Relaxed structures: KLiTa2O6

In KLiTa2O6, a fraction x of the Li atoms was replaced by Na. Every composition used one cell of 20 atoms with 2 of these sites, and the atoms and the lattice relaxed.

KNaTa2O6 (Pmm2), relaxed in PBEsol (Quantum ESPRESSO):
{"group": "Pmm2", "cell": {"a": 3.968, "b": 7.933, "c": 3.967}, "sites": [["K", "1d", 0.5, 0.5, 0.5127], ["Na", "1c", 0.5, 0, 0.5094], ["O", "1a", 0, 0, 0.0147], ["O", "1b", 0, 0.5, 0.0139], ["O", "2g", 0, 0.2456, 0.5137], ["O", "2h", 0.5, 0.2456, 0.0142], ["Ta", "2g", 0, 0.248, 0.0119]]}
